Sr3PdSn3Bi2 (P-62m)

The starting structure is a calculated one from the Alexandria database (agm004505708).

Method
Structure relaxed by r2SCAN in our DFT code. Also run on that structure: the hybrid HSE06 (our DFT code). Relaxed separately: PBEsol (our DFT code) and the machine-learned potential MACE-MPA-0.

Computing times, on virtual CPUs of a shared AMD EPYC server
Method | k-points | One run
r2SCAN (our DFT code) | 4×4×7 | 61 s on 1 CPU
r2SCAN (VASP) | 4×4×7 | not given
PBEsol (our DFT code) | 4×4×7 | 28 s on 1 CPU
r2SCAN+SOC (our DFT code) | 4×4×7 | 72 s on 2 CPUs
HSE06 (our DFT code) | 4×4×7 | 46 s on 6 CPUs
MACE-MPA-0 | n/a | under 1 s on 1 CPU
One run is the wall time to compute the 9-atom cell from scratch, at fixed geometry with those k-points, plus any analysis of its bands, orbitals and charges, which differs between methods.

HSE06 tends to make a metal's bands too wide and its moments too large, so a GGA is often nearer to measurement. The density of states is a broadened average over interpolated bands, and can be 20% or more from the value at the Fermi level itself.

Structure
The crystal is hexagonal (P-62m). Its primitive cell in extended XYZ format, in Å:
9
Lattice="4.1129 7.1237 0 -8.2258 0 0 0 0 4.6333" pbc="T T T"
Sr -2.508 4.343 0
Sr -3.21 0 0
Sr 1.605 2.78 0
Pd 0 0 0
Sn -0.903 1.564 2.317
Sn -6.42 0 2.317
Sn 3.21 5.56 2.317
Bi -4.113 2.375 2.317
Bi 0 4.749 2.317

Stability
At 0 K, MACE-MPA-0 finds almost no stiffness against one strain.

Properties
Property | r2SCAN | HSE06 | PBEsol | MACE-MPA-0
Formation energy (eV/atom) | −0.716 | n/a | −0.697 | −0.652
Volume per atom (Å³) | 30.17 | n/a | 29.08 | 30.76
Density of states at E_F (states/eV per atom) | 0.46 | 0.39 | 0.49 | n/a
Highest phonon at Γ (cm⁻¹) | n/a | n/a | 143 | 131

It has no band gap in r2SCAN. It has none in HSE06 either.